Computed properties of V2RuNiSn2 (I-42d)

V2RuNiSn2 was derived from Ta2RuNiSn2 (I-42d) by replacing Ta by V.

Method
Our DFT code relaxed the cell in r2SCAN, with our DFT code's soft PAW datasets, plane waves to 500 eV, Gaussian smearing of 0.02 eV. That geometry also served for the hybrid HSE06 (VASP). A copy was also relaxed with PBEsol (our DFT code) and the machine-learned potential MACE-MPA-0.

Computing times, on virtual CPUs of a shared Intel Xeon server
Method | k-points | One run
r2SCAN (our DFT code) | 6×6×6 | 2.8 min on 2 CPUs
PBEsol (our DFT code) | 6×6×6 | 2.4 min on 2 CPUs
r2SCAN+rVV10 (our DFT code) | 6×6×6 | 2.3 min on 2 CPUs
HSE06 (VASP) | 3×3×3 | not given
MACE-MPA-0 | n/a | 1.2 s on 1 CPU
One run is the wall time to compute the 12-atom cell from scratch, at fixed geometry with those k-points, plus any analysis of its bands, orbitals and charges, which differs between methods.

The properties listed below are for a state with no moment on Ni.

Structure
data_V2RuNiSn2
_symmetry_space_group_name_H-M 'I-42d'
_symmetry_Int_Tables_number 122
_cell_length_a 5.928
_cell_length_b 5.928
_cell_length_c 11.802
_cell_angle_alpha 90
_cell_angle_beta 90
_cell_angle_gamma 90
loop_
_atom_site_label
_atom_site_fract_x
_atom_site_fract_y
_atom_site_fract_z
Ni1 0 0 0
Ru1 0 0 0.5
Sn1 0.2305 0.25 0.125
V1 0.25 0.2396 0.375

Properties
Property | Method and value
Band gap (eV) | r2SCAN gives 0.30, HSE06 gives 0.68, PBEsol gives 0.17
Formation energy (eV/atom) | r2SCAN gives −0.139, PBEsol gives −0.110, MACE-MPA-0 gives −0.069
Volume per atom (Å³) | r2SCAN gives 17.28, PBEsol gives 17.00, MACE-MPA-0 gives 17.84
Bulk modulus (GPa) | PBEsol gives 158, MACE-MPA-0 gives 139
Harmonic-mean electron mass (m_e) | r2SCAN gives 1.221
Harmonic-mean hole mass (m_e) | r2SCAN gives 0.57
Shear modulus (GPa) | PBEsol gives 52, MACE-MPA-0 gives 36

In r2SCAN the gap is indirect; the valence edge is mainly V d and Sn p; the conduction edge is mainly V d and Ni d. PBEsol in the program GPAW has no result, as it didn't converge within the allowed steps.

Stability
At 0 K, r2SCAN finds no imaginary vibration at the zone centre.